Computed properties of Sc6InB2Sb (P4/mmm)

The starting structure is that of Sc3BPb (Pm-3m), with Pb replaced by equal parts of In and Sb in one ordered arrangement.

Method
The geometry is from PBEsol (GPAW, 550 eV cutoff) under symmetry constraints. Single-point runs followed with r2SCAN (GPAW). Values from the machine-learned potential PET-OMAD-S follow a separate relaxation.

Computing times, on virtual CPUs of a shared server
Method | k-points | One run
PBEsol (GPAW) | 6×6×3 | 7.4 min on 4 CPUs
r2SCAN (GPAW) | 6×6×3 | 30 min on 2 CPUs
PET-OMAD-S | n/a | under 1 s on 1 CPU
One run is the wall time to compute the 10-atom cell from scratch, at fixed geometry with those k-points, plus any analysis of its bands, orbitals and charges, which differs between methods.

The density of states is a broadened average over interpolated bands, and can be 20% or more from the value at the Fermi level itself.

Structure
{"space_group": "P4/mmm (No. 123)", "abc_angstrom": [4.606, 4.606, 9.198], "angles": [90, 90, 90], "sites": [["B", "2h", 0.5, 0.5, 0.2473], ["Sc", "4i", 0, 0.5, 0.2545], ["Sc", "1c", 0.5, 0.5, 0], ["Sc", "1d", 0.5, 0.5, 0.5], ["In", "1b", 0, 0, 0.5], ["Sb", "1a", 0, 0, 0]]}

Stability
At 0 K, PET-OMAD-S finds no imaginary vibration in a supercell of 40 atoms.

Properties
Property | PBEsol | PET-OMAD-S | r2SCAN
Formation energy (eV/atom) | −0.593 | −0.579 | n/a
Volume per atom (Å³) | 19.51 | 19.53 | n/a
Bulk modulus (GPa) | n/a | 82 | n/a
Density of states at E_F (states/eV per atom) | 0.30 | n/a | 0.23

It has no band gap in PBEsol, and the states at the Fermi level are mainly Sc d.